Relaxed structures: ScCd3

Films of ScCd3 with (0001) faces were cut to different thicknesses. Each has the bulk's composition, and bare surfaces. The in-plane lattice was held at the bulk's, and all atoms relaxed.

ScCd3 (P63/mmc), relaxed in r2SCAN (VASP):
{"group": "P6_3/mmc", "cell": {"a": 6.35, "c": 4.844}, "sites": [["Cd", "6h", 0.1662, 0.3323, 0.75], ["Sc", "2c", "1/3", "2/3", 0.25]]}

The (0001) surface of ScCd3 (P63/mmc), 4.8 Å film, relaxed in r2SCAN (VASP):
8
Lattice="6.3504 0 0 -3.1752 5.4996 0 0 0 15.3976" pbc="T T F"
Cd 0 1.732 6.252
Cd -1.675 4.633 6.252
Cd 1.675 4.633 6.252
Sc 3.175 1.833 6.893
Sc 0 3.666 8.505
Cd 1.5 0.866 9.145
Cd 4.85 0.866 9.145
Cd 3.175 3.767 9.145

The (0001) surface of ScCd3 (P63/mmc), 4.8 Å film, relaxed in PBEsol (Quantum ESPRESSO):
8
Lattice="6.2815 0 0 -3.1407 5.4399 0 0 0 15.3976" pbc="T T F"
Cd 0 1.72 6.292
Cd -1.651 4.58 6.292
Cd 1.651 4.58 6.292
Sc 3.141 1.813 6.877
Sc 0 3.627 8.521
Cd 1.49 0.86 9.106
Cd 4.792 0.86 9.106
Cd 3.141 3.72 9.106

The (0001) surface of ScCd3 (P63/mmc), 7.2 Å film, relaxed in r2SCAN (VASP):
12
Lattice="6.3504 0 0 -3.1752 5.4996 0 0 0 17.7952" pbc="T T F"
Cd 0 1.772 6.38
Cd -1.641 4.614 6.38
Cd 1.641 4.614 6.38
Sc 3.175 1.833 6.499
Cd 1.58 0.912 8.898
Cd 4.77 0.912 8.898
Sc 0 3.666 8.898
Cd 3.175 3.675 8.898
Sc 3.175 1.833 11.296
Cd 0 1.772 11.415
Cd -1.641 4.614 11.415
Cd 1.641 4.614 11.415

The (0001) surface of ScCd3 (P63/mmc), 7.2 Å film, relaxed in PBEsol (Quantum ESPRESSO):
12
Lattice="6.2815 0 0 -3.1407 5.4399 0 0 0 17.7952" pbc="T T F"
Cd 0 1.756 6.424
Cd -1.62 4.562 6.424
Cd 1.62 4.562 6.424
Sc 3.141 1.813 6.51
Cd 1.575 0.909 8.898
Cd 4.707 0.909 8.898
Sc 0 3.627 8.898
Cd 3.141 3.622 8.898
Sc 3.141 1.813 11.285
Cd 0 1.756 11.371
Cd -1.62 4.562 11.371
Cd 1.62 4.562 11.371

The (0001) surface of ScCd3 (P63/mmc), 9.6 Å film, relaxed in r2SCAN (VASP):
16
Lattice="6.3504 0 0 -3.1752 5.4996 0 0 0 20.1927" pbc="T T F"
Cd 0 1.746 6.354
Cd -1.663 4.627 6.354
Cd 1.663 4.627 6.354
Sc 3.175 1.833 6.503
Sc 0 3.666 8.749
Cd 1.593 0.92 8.907
Cd 4.757 0.92 8.907
Cd 3.175 3.66 8.907
Cd 0 1.84 11.285
Cd -1.582 4.58 11.285
Cd 1.582 4.58 11.285
Sc 3.175 1.833 11.444
Sc 0 3.666 13.689
Cd 1.512 0.873 13.839
Cd 4.839 0.873 13.839
Cd 3.175 3.754 13.839

The (0001) surface of ScCd3 (P63/mmc), 9.6 Å film, relaxed in PBEsol (Quantum ESPRESSO):
16
Lattice="6.2815 0 0 -3.1407 5.4399 0 0 0 20.1927" pbc="T T F"
Cd 0 1.732 6.409
Cd -1.64 4.574 6.409
Cd 1.64 4.574 6.409
Sc 3.141 1.813 6.538
Sc 0 3.627 8.775
Cd 1.579 0.911 8.92
Cd 4.703 0.911 8.92
Cd 3.141 3.617 8.92
Cd 0 1.823 11.273
Cd -1.562 4.528 11.273
Cd 1.562 4.528 11.273
Sc 3.141 1.813 11.417
Sc 0 3.627 13.654
Cd 1.5 0.866 13.784
Cd 4.781 0.866 13.784
Cd 3.141 3.707 13.784

The (0001) surface of ScCd3 (P63/mmc), 12.0 Å film, relaxed in r2SCAN (VASP):
20
Lattice="6.3504 0 0 -3.1752 5.4996 0 0 0 22.5903" pbc="T T F"
Cd 0 1.747 6.319
Cd -1.663 4.626 6.319
Cd 1.663 4.626 6.319
Sc 3.175 1.833 6.522
Sc 0 3.666 8.709
Cd 1.566 0.904 8.891
Cd 4.784 0.904 8.891
Cd 3.175 3.691 8.891
Sc 3.175 1.833 11.295
Cd 0 1.873 11.295
Cd -1.553 4.563 11.295
Cd 1.553 4.563 11.295
Cd 1.566 0.904 13.699
Cd 4.784 0.904 13.699
Cd 3.175 3.691 13.699
Sc 0 3.666 13.881
Sc 3.175 1.833 16.069
Cd 0 1.747 16.271
Cd -1.663 4.626 16.271
Cd 1.663 4.626 16.271

The (0001) surface of ScCd3 (P63/mmc), 12.0 Å film, relaxed in PBEsol (Quantum ESPRESSO):
20
Lattice="6.2815 0 0 -3.1407 5.4399 0 0 0 22.5903" pbc="T T F"
Cd 0 1.734 6.392
Cd -1.639 4.573 6.392
Cd 1.639 4.573 6.392
Sc 3.141 1.813 6.566
Sc 0 3.627 8.756
Cd 1.555 0.898 8.918
Cd 4.726 0.898 8.918
Cd 3.141 3.644 8.918
Cd 0 1.85 11.295
Sc 3.141 1.813 11.295
Cd -1.539 4.515 11.295
Cd 1.539 4.515 11.295
Cd 1.555 0.898 13.673
Cd 4.726 0.898 13.673
Cd 3.141 3.644 13.673
Sc 0 3.627 13.835
Sc 3.141 1.813 16.024
Cd 0 1.734 16.198
Cd -1.639 4.573 16.198
Cd 1.639 4.573 16.198
